Relaxed structures: AlPSiS

One point defect at a time was put into a sheet of AlPSiS: Si-on-Al antisite; Si vacancy; S-on-P antisite. The perfect cell has 48 atoms. Its lattice was held, and the atoms relaxed.

A sheet of AlPSiS, relaxed in r2SCAN:
48
Lattice="10.6761 6.1638 0 -10.6761 6.1638 0 0 0 17.4937" pbc="T T F"
S -1.779 1.027 6.507
S 1.779 1.027 6.507
S -7.117 4.109 6.507
S -3.559 4.109 6.507
S 0 4.109 6.507
S 3.559 4.109 6.507
S 7.117 4.109 6.507
S -5.338 7.191 6.507
S -1.779 7.191 6.507
S 1.779 7.191 6.507
S 5.338 7.191 6.507
S 0 10.273 6.507
Al 0 0 7.543
Al -5.338 3.082 7.543
Al -1.779 3.082 7.543
Al 1.779 3.082 7.543
Al 5.338 3.082 7.543
Al -7.117 6.164 7.543
Al -3.559 6.164 7.543
Al 0 6.164 7.543
Al 3.559 6.164 7.543
Al 7.117 6.164 7.543
Al -1.779 9.246 7.543
Al 1.779 9.246 7.543
Si 0 0 9.981
Si -5.338 3.082 9.981
Si -1.779 3.082 9.981
Si 1.779 3.082 9.981
Si 5.338 3.082 9.981
Si -7.117 6.164 9.981
Si -3.559 6.164 9.981
Si 0 6.164 9.981
Si 3.559 6.164 9.981
Si 7.117 6.164 9.981
Si -1.779 9.246 9.981
Si 1.779 9.246 9.981
P -3.559 2.055 10.975
P 0 2.055 10.975
P 3.559 2.055 10.975
P -8.897 5.137 10.975
P -5.338 5.137 10.975
P -1.779 5.137 10.975
P 1.779 5.137 10.975
P 5.338 5.137 10.975
P 8.897 5.137 10.975
P -3.559 8.218 10.975
P 0 8.218 10.975
P 3.559 8.218 10.975

A sheet of AlPSiS, relaxed in PBEsol:
48
Lattice="10.5945 6.1167 0 -10.5945 6.1167 0 0 0 17.4937" pbc="T T F"
S -1.766 1.019 6.477
S 1.766 1.019 6.477
S -7.063 4.078 6.477
S -3.531 4.078 6.477
S 0 4.078 6.477
S 3.531 4.078 6.477
S 7.063 4.078 6.477
S -5.297 7.136 6.477
S -1.766 7.136 6.477
S 1.766 7.136 6.477
S 5.297 7.136 6.477
S 0 10.195 6.477
Al 0 0 7.546
Al -5.297 3.058 7.546
Al -1.766 3.058 7.546
Al 1.766 3.058 7.546
Al 5.297 3.058 7.546
Al -7.063 6.117 7.546
Al -3.531 6.117 7.546
Al 0 6.117 7.546
Al 3.531 6.117 7.546
Al 7.063 6.117 7.546
Al -1.766 9.175 7.546
Al 1.766 9.175 7.546
Si 0 0 9.983
Si -5.297 3.058 9.983
Si -1.766 3.058 9.983
Si 1.766 3.058 9.983
Si 5.297 3.058 9.983
Si -7.063 6.117 9.983
Si -3.531 6.117 9.983
Si 0 6.117 9.983
Si 3.531 6.117 9.983
Si 7.063 6.117 9.983
Si -1.766 9.175 9.983
Si 1.766 9.175 9.983
P -3.531 2.039 11
P 0 2.039 11
P 3.531 2.039 11
P -8.829 5.097 11
P -5.297 5.097 11
P -1.766 5.097 11
P 1.766 5.097 11
P 5.297 5.097 11
P 8.829 5.097 11
P -3.531 8.156 11
P 0 8.156 11
P 3.531 8.156 11

A sheet of AlPSiS, relaxed in r2SCAN+D4:
48
Lattice="10.6445 6.1456 0 -10.6445 6.1456 0 0 0 17.4937" pbc="T T F"
S -1.774 1.024 6.507
S 1.774 1.024 6.507
S -7.096 4.097 6.507
S -3.548 4.097 6.507
S 0 4.097 6.507
S 3.548 4.097 6.507
S 7.096 4.097 6.507
S -5.322 7.17 6.507
S -1.774 7.17 6.507
S 1.774 7.17 6.507
S 5.322 7.17 6.507
S 0 10.243 6.507
Al 0 0 7.546
Al -5.322 3.073 7.546
Al -1.774 3.073 7.546
Al 1.774 3.073 7.546
Al 5.322 3.073 7.546
Al -7.096 6.146 7.546
Al -3.548 6.146 7.546
Al 0 6.146 7.546
Al 3.548 6.146 7.546
Al 7.096 6.146 7.546
Al -1.774 9.218 7.546
Al 1.774 9.218 7.546
Si 0 0 9.979
Si -5.322 3.073 9.979
Si -1.774 3.073 9.979
Si 1.774 3.073 9.979
Si 5.322 3.073 9.979
Si -7.096 6.146 9.979
Si -3.548 6.146 9.979
Si 0 6.146 9.979
Si 3.548 6.146 9.979
Si 7.096 6.146 9.979
Si -1.774 9.218 9.979
Si 1.774 9.218 9.979
P -3.548 2.049 10.974
P 0 2.049 10.974
P 3.548 2.049 10.974
P -8.87 5.121 10.974
P -5.322 5.121 10.974
P -1.774 5.121 10.974
P 1.774 5.121 10.974
P 5.322 5.121 10.974
P 8.87 5.121 10.974
P -3.548 8.194 10.974
P 0 8.194 10.974
P 3.548 8.194 10.974

A neutral Si-on-Al antisite in a sheet of AlPSiS, 48-atom cell, spin-polarized, relaxed in r2SCAN:
48
Lattice="10.6761 6.1638 0 -10.6761 6.1638 0 0 0 17.4937" pbc="T T F"
S -7.108 4.104 6.522
S -3.541 4.098 6.467
S 0 4.12 6.522
S 3.541 4.098 6.467
S 7.108 4.104 6.522
S -5.357 7.181 6.467
S -1.779 7.212 6.467
S 1.779 7.212 6.467
S 5.357 7.181 6.467
S -1.692 0.977 6.585
S 1.692 0.977 6.585
S 0 10.374 6.585
Al -5.304 3.062 7.532
Al 5.304 3.062 7.532
Al -3.559 6.164 7.501
Al 0 6.203 7.532
Al 3.559 6.164 7.501
Si 0 0 7.608
Al -1.781 3.107 7.561
Al 1.781 3.107 7.561
Al -7.094 6.153 7.561
Al 7.094 6.153 7.561
Al -1.8 9.231 7.561
Al 1.8 9.231 7.561
Si 0 0 9.991
Si -5.328 3.076 9.975
Si -1.809 3.09 9.985
Si 1.809 3.09 9.985
Si 5.328 3.076 9.975
Si -7.096 6.185 9.985
Si -3.559 6.164 9.955
Si 0 6.175 9.975
Si 3.559 6.164 9.955
Si 7.096 6.185 9.985
Si -1.772 9.217 9.985
Si 1.772 9.217 9.985
P 0 2.056 10.926
P -8.896 5.136 10.926
P 8.896 5.136 10.926
P -3.564 2.058 11.014
P 3.564 2.058 11.014
P -5.328 5.133 10.97
P -1.782 5.147 10.97
P 1.782 5.147 10.97
P 5.328 5.133 10.97
P -3.566 8.211 10.97
P 0 8.212 11.014
P 3.566 8.211 10.97

A neutral Si-on-Al antisite in a sheet of AlPSiS, 48-atom cell, spin-polarized, relaxed in PBEsol:
48
Lattice="10.5945 6.1167 0 -10.5945 6.1167 0 0 0 17.4937" pbc="T T F"
S -3.517 4.067 6.43
S 3.517 4.067 6.43
S -5.314 7.129 6.43
S 5.314 7.129 6.43
S -1.764 7.154 6.43
S 1.764 7.154 6.43
S -7.056 4.074 6.493
S 0 4.086 6.493
S 7.056 4.074 6.493
S -1.679 0.969 6.562
S 1.679 0.969 6.562
S 0 10.295 6.562
Al -5.264 3.039 7.533
Al 5.264 3.039 7.533
Al -3.531 6.117 7.5
Al 3.531 6.117 7.5
Al 0 6.155 7.533
Si 0 0 7.608
Al -1.773 3.09 7.564
Al 1.773 3.09 7.564
Al -7.032 6.107 7.564
Al 7.032 6.107 7.564
Al -1.79 9.153 7.564
Al 1.79 9.153 7.564
Si 0 0 9.99
Si -5.287 3.052 9.977
Si -1.801 3.07 9.988
Si 1.801 3.07 9.988
Si 5.287 3.052 9.977
Si -7.035 6.141 9.988
Si -3.531 6.117 9.956
Si 0 6.128 9.977
Si 3.531 6.117 9.956
Si 7.035 6.141 9.988
Si -1.758 9.139 9.988
Si 1.758 9.139 9.988
P 0 2.043 10.945
P -8.825 5.095 10.945
P 8.825 5.095 10.945
P -3.539 2.043 11.045
P 3.539 2.043 11.045
P -5.284 5.093 10.999
P -1.769 5.111 10.999
P 1.769 5.111 10.999
P 5.284 5.093 10.999
P -3.542 8.146 10.999
P 0 8.147 11.045
P 3.542 8.146 10.999

A neutral Si-on-Al antisite in a sheet of AlPSiS, 48-atom cell, spin-polarized, relaxed in r2SCAN+D4:
48
Lattice="10.6445 6.1456 0 -10.6445 6.1456 0 0 0 17.4937" pbc="T T F"
S -7.087 4.092 6.521
S -3.53 4.086 6.467
S 0 4.107 6.521
S 3.53 4.086 6.467
S 7.087 4.092 6.521
S -5.341 7.16 6.467
S -1.773 7.191 6.467
S 1.773 7.191 6.467
S 5.341 7.16 6.467
S -1.687 0.974 6.585
S 1.687 0.974 6.585
S 0 10.344 6.585
Al -5.289 3.054 7.534
Al 5.289 3.054 7.534
Al -3.548 6.146 7.503
Al 3.548 6.146 7.503
Al 0 6.183 7.534
Si 0 0 7.611
Al -1.776 3.098 7.563
Al 1.776 3.098 7.563
Al -7.073 6.134 7.563
Al 7.073 6.134 7.563
Al -1.795 9.204 7.563
Al 1.795 9.204 7.563
Si 0 0 9.991
Si -5.313 3.067 9.973
Si -1.803 3.081 9.983
Si 1.803 3.081 9.983
Si 5.313 3.067 9.973
Si -3.548 6.146 9.953
Si 3.548 6.146 9.953
Si -7.075 6.167 9.983
Si 0 6.157 9.973
Si 7.075 6.167 9.983
Si -1.766 9.189 9.983
Si 1.766 9.189 9.983
P 0 2.05 10.926
P -8.869 5.12 10.926
P 8.869 5.12 10.926
P -3.554 2.052 11.013
P 3.554 2.052 11.013
P -5.312 5.118 10.97
P -1.777 5.132 10.97
P 1.777 5.132 10.97
P 5.312 5.118 10.97
P -3.556 8.187 10.97
P 0 8.188 11.013
P 3.556 8.187 10.97

A neutral Si vacancy in a sheet of AlPSiS, 48-atom cell, spin-polarized, relaxed in r2SCAN:
47
Lattice="10.6761 6.1638 0 -10.6761 6.1638 0 0 0 17.4937" pbc="T T F"
S -7.123 4.113 6.532
S -3.577 4.113 6.493
S 0 4.103 6.532
S 3.577 4.113 6.493
S 7.123 4.113 6.532
S -5.325 7.205 6.493
S -1.774 7.173 6.493
S 1.774 7.173 6.493
S 5.325 7.205 6.493
S -1.645 0.95 6.846
S 1.645 0.95 6.846
S 0 10.428 6.846
Al -5.344 3.086 7.544
Al -1.8 3.079 7.533
Al 1.8 3.079 7.533
Al 5.344 3.086 7.544
Al -7.109 6.183 7.533
Al -3.559 6.164 7.545
Al 0 6.157 7.544
Al 3.559 6.164 7.545
Al 7.109 6.183 7.533
Al -1.767 9.229 7.533
Al 1.767 9.229 7.533
Al 0 0 8.538
Si -5.336 3.081 9.998
Si 5.336 3.081 9.998
Si -1.827 3.158 9.96
Si 1.827 3.158 9.96
Si -7.028 6.167 9.96
Si -3.559 6.164 10.014
Si 0 6.167 9.998
Si 3.559 6.164 10.014
Si 7.028 6.167 9.96
Si -1.821 9.167 9.96
Si 1.821 9.167 9.96
P 0 1.868 10.213
P -9.058 5.23 10.213
P 9.058 5.23 10.213
P -3.547 2.048 10.973
P 3.547 2.048 10.973
P -5.324 5.118 11.032
P 5.324 5.118 11.032
P -1.77 5.157 11.032
P 1.77 5.157 11.032
P -3.581 8.216 11.032
P 0 8.232 10.973
P 3.581 8.216 11.032

A neutral Si vacancy in a sheet of AlPSiS, 48-atom cell, spin-polarized, relaxed in PBEsol:
47
Lattice="10.5945 6.1167 0 -10.5945 6.1167 0 0 0 17.4937" pbc="T T F"
S -7.068 4.081 6.519
S -3.553 4.084 6.467
S 0 4.072 6.519
S 3.553 4.084 6.467
S 7.068 4.081 6.519
S -1.76 7.115 6.467
S 1.76 7.115 6.467
S -5.282 7.152 6.467
S 5.282 7.152 6.467
S -1.629 0.941 6.799
S 1.629 0.941 6.799
S 0 10.352 6.799
Al -1.79 3.059 7.544
Al 1.79 3.059 7.544
Al -7.051 6.138 7.544
Al 7.051 6.138 7.544
Al -1.754 9.154 7.544
Al 1.754 9.154 7.544
Al -5.299 3.059 7.556
Al 5.299 3.059 7.556
Al -3.531 6.117 7.555
Al 0 6.115 7.556
Al 3.531 6.117 7.555
Al 0 0 8.429
Si -5.293 3.056 10.01
Si -1.817 3.132 9.971
Si 1.817 3.132 9.971
Si 5.293 3.056 10.01
Si -6.974 6.125 9.971
Si -3.531 6.117 10.024
Si 0 6.122 10.01
Si 3.531 6.117 10.024
Si 6.974 6.125 9.971
Si -1.804 9.094 9.971
Si 1.804 9.094 9.971
P 0 1.809 10.168
P -9.028 5.212 10.168
P 9.028 5.212 10.168
P -3.52 2.032 11.014
P 3.52 2.032 11.014
P 0 8.169 11.014
P -5.285 5.078 11.067
P -1.755 5.117 11.067
P 1.755 5.117 11.067
P 5.285 5.078 11.067
P -3.554 8.155 11.067
P 3.554 8.155 11.067

A neutral Si vacancy in a sheet of AlPSiS, 48-atom cell, spin-polarized, relaxed in r2SCAN+D4:
47
Lattice="10.6445 6.1456 0 -10.6445 6.1456 0 0 0 17.4937" pbc="T T F"
S -7.102 4.1 6.535
S -3.567 4.102 6.494
S 0 4.091 6.535
S 3.567 4.102 6.494
S 7.102 4.1 6.535
S -5.309 7.184 6.494
S -1.768 7.151 6.494
S 1.768 7.151 6.494
S 5.309 7.184 6.494
S -1.64 0.947 6.843
S 1.64 0.947 6.843
S 0 10.397 6.843
Al -5.328 3.076 7.548
Al -1.796 3.071 7.536
Al 1.796 3.071 7.536
Al 5.328 3.076 7.548
Al -3.548 6.146 7.549
Al 0 6.139 7.548
Al 3.548 6.146 7.549
Al -7.087 6.165 7.536
Al 7.087 6.165 7.536
Al -1.762 9.201 7.536
Al 1.762 9.201 7.536
Al 0 0 8.523
Si -5.32 3.071 9.998
Si -1.823 3.149 9.959
Si 1.823 3.149 9.959
Si 5.32 3.071 9.998
Si -7.006 6.15 9.959
Si -3.548 6.146 10.014
Si 0 6.149 9.998
Si 3.548 6.146 10.014
Si 7.006 6.15 9.959
Si -1.815 9.138 9.959
Si 1.815 9.138 9.959
P 0 1.857 10.202
P -9.036 5.217 10.202
P 9.036 5.217 10.202
P -3.536 2.042 10.975
P 3.536 2.042 10.975
P -5.31 5.103 11.033
P -1.764 5.142 11.033
P 1.764 5.142 11.033
P 5.31 5.103 11.033
P -3.571 8.192 11.033
P 0 8.208 10.975
P 3.571 8.192 11.033

A neutral S-on-P antisite in a sheet of AlPSiS, 48-atom cell, spin-polarized, relaxed in r2SCAN (doubtful: the cell's symmetry or starting geometry may have kept it from a lower structure):
48
Lattice="10.6761 6.1638 0 -10.6761 6.1638 0 0 0 17.4937" pbc="T T F"
S -7.105 4.105 6.529
S -3.54 4.098 6.501
S 0 4.137 6.462
S 3.54 4.098 6.501
S 7.105 4.105 6.529
S -8.873 7.177 6.462
S -5.328 7.183 6.529
S -1.777 7.204 6.529
S 1.777 7.204 6.529
S 5.328 7.183 6.529
S 8.873 7.177 6.462
S 0 10.295 6.501
Al 0 0.054 7.511
Al -1.733 3.055 7.511
Al 1.733 3.055 7.511
Al -7.114 6.162 7.545
Al 0 6.168 7.545
Al 7.114 6.162 7.545
Al -5.314 3.079 7.554
Al 5.314 3.079 7.554
Al -3.545 6.145 7.554
Al 3.545 6.145 7.554
Al -1.77 9.268 7.554
Al 1.77 9.268 7.554
Si -1.837 3.115 9.947
Si 1.837 3.115 9.947
Si 0 12.262 9.947
Si -5.319 3.082 9.991
Si 5.319 3.082 9.991
Si -3.549 6.148 9.991
Si 3.549 6.148 9.991
Si -7.117 6.164 9.991
Si 0 6.164 9.991
Si 7.117 6.164 9.991
Si -1.77 9.262 9.991
Si 1.77 9.262 9.991
S 0 2.055 10.874
P -3.541 2.045 10.997
P 3.541 2.045 10.997
P -5.336 5.135 10.985
P -1.763 5.126 10.997
P 1.763 5.126 10.997
P 5.336 5.135 10.985
P -8.898 5.156 10.997
P 8.898 5.156 10.997
P -3.559 8.218 10.969
P 0 8.221 10.985
P 3.559 8.218 10.969

A neutral S-on-P antisite in a sheet of AlPSiS, 48-atom cell, spin-polarized, relaxed in PBEsol:
48
Lattice="10.5945 6.1167 0 -10.5945 6.1167 0 0 0 17.4937" pbc="T T F"
S -3.536 4.081 6.401
S 3.536 4.081 6.401
S 0 10.189 6.401
S 0 4.085 6.485
S -8.822 7.132 6.485
S -5.291 7.135 6.512
S -1.768 7.142 6.512
S 1.768 7.142 6.512
S 5.291 7.135 6.512
S 8.822 7.132 6.485
S -3.536 10.19 6.512
S 3.536 10.19 6.512
Al -5.262 3.072 7.548
Al -1.795 3.075 7.495
Al 1.795 3.075 7.495
Al 5.262 3.072 7.548
Al -3.526 6.079 7.548
Al 3.526 6.079 7.548
Al -1.736 9.199 7.548
Al 1.736 9.199 7.548
Al 0 12.199 7.495
Al -7.057 6.113 7.575
Al 0 6.123 7.575
Al 7.057 6.113 7.575
Si -1.868 3.118 9.942
Si 1.868 3.118 9.942
Si 0 12.115 9.942
Si -5.259 3.077 9.988
Si 5.259 3.077 9.988
Si -7.058 6.114 10.014
Si -3.529 6.074 9.988
Si 0 6.122 10.014
Si 3.529 6.074 9.988
Si 7.058 6.114 10.014
Si -1.73 9.198 9.988
Si 1.73 9.198 9.988
S 0 2.039 10.743
P -3.531 8.156 10.933
P 3.531 8.156 10.933
P -3.521 2.035 11.049
P 3.521 2.035 11.049
P -8.831 5.108 11.049
P -5.292 5.094 11.044
P -1.757 5.09 11.049
P 1.757 5.09 11.049
P 5.292 5.094 11.044
P 8.831 5.108 11.049
P 0 8.161 11.044

A neutral S-on-P antisite in a sheet of AlPSiS, 48-atom cell, spin-polarized, relaxed in r2SCAN+D4:
48
Lattice="10.6445 6.1456 0 -10.6445 6.1456 0 0 0 17.4937" pbc="T T F"
S 0 4.179 6.342
S -8.799 7.129 6.342
S 8.799 7.129 6.342
S -7.066 4.08 6.525
S 7.066 4.08 6.525
S -5.292 7.152 6.525
S -1.774 7.205 6.525
S 1.774 7.205 6.525
S 5.292 7.152 6.525
S -3.468 4.051 6.649
S 3.468 4.051 6.649
S 0 10.336 6.649
Al 0 0.27 7.504
Al -1.541 2.938 7.504
Al 1.541 2.938 7.504
Al -7.098 6.147 7.5
Al 0 6.144 7.5
Al 7.098 6.147 7.5
Al -3.516 6.136 7.569
Al 3.516 6.136 7.569
Al -5.347 9.196 7.569
Al 5.347 9.196 7.569
Al -1.781 9.251 7.569
Al 1.781 9.251 7.569
Si -1.788 3.081 9.942
Si 1.788 3.081 9.942
Si 0 6.133 9.949
Si -7.108 6.152 9.949
Si 7.108 6.152 9.949
Si 0 12.276 9.942
Si -3.542 6.157 10.002
Si 3.542 6.157 10.002
Si -5.315 9.207 10.002
Si -1.787 9.218 10.002
Si 1.787 9.218 10.002
Si 5.315 9.207 10.002
S 0 2.049 10.945
P -3.523 2.039 10.983
P 3.523 2.039 10.983
P -8.875 5.148 10.983
P -5.336 5.129 10.965
P -1.753 5.104 10.983
P 1.753 5.104 10.983
P 5.336 5.129 10.965
P 8.875 5.148 10.983
P -3.548 8.194 11.043
P 0 8.179 10.965
P 3.548 8.194 11.043
